Relaxed structures: MoMnFeAl

In MoMnFeAl, every Mn atom was replaced by V, Cu or Hf. Each began in the structure of MoMnFeAl, and the atoms and the lattice relaxed within its symmetry.

MoVFeAl (P4mm), spin-polarized, relaxed in PBEsol (VASP):
{"group": "P4mm", "cell": {"a": 3.061, "c": 5.724}, "sites": [["Al", "1a", 0, 0, 0.505], ["Fe", "1b", 0.5, 0.5, 0.7415], ["Mo", "1a", 0, 0, 0.9938], ["V", "1b", 0.5, 0.5, 0.2322]]}

MoCuFeAl (P4mm), relaxed in PBEsol (VASP):
{"group": "P4mm", "cell": {"a": 2.775, "c": 6.516}, "sites": [["Al", "1a", 0, 0, 0.5069], ["Cu", "1b", 0.5, 0.5, 0.2629], ["Fe", "1b", 0.5, 0.5, 0.7323], ["Mo", "1a", 0, 0, 0.9704]]}

MoHfFeAl (P4mm), spin-polarized, relaxed in PBEsol (VASP):
{"group": "P4mm", "cell": {"a": 2.939, "c": 7.056}, "sites": [["Al", "1a", 0, 0, 0.5412], ["Fe", "1b", 0.5, 0.5, 0.7483], ["Hf", "1b", 0.5, 0.5, 0.2412], ["Mo", "1a", 0, 0, 0.9417]]}

MoVFeAl (P4mm), held on the lattice of MoMnFeAl, spin-polarized, relaxed in r2SCAN (our DFT code):
{"group": "P4mm", "cell": {"a": 2.933, "c": 5.777}, "sites": [["Al", "1a", 0, 0, 0.5061], ["Fe", "1b", 0.5, 0.5, 0.7388], ["Mo", "1a", 0, 0, 0.9905], ["V", "1b", 0.5, 0.5, 0.2371]]}

MoVFeAl (P4mm), held on the lattice of MoMnFeAl, spin-polarized, relaxed in PBEsol (VASP):
{"group": "P4mm", "cell": {"a": 2.922, "c": 5.749}, "sites": [["Al", "1a", 0, 0, 0.5056], ["Fe", "1b", 0.5, 0.5, 0.7395], ["Mo", "1a", 0, 0, 0.9906], ["V", "1b", 0.5, 0.5, 0.2368]]}
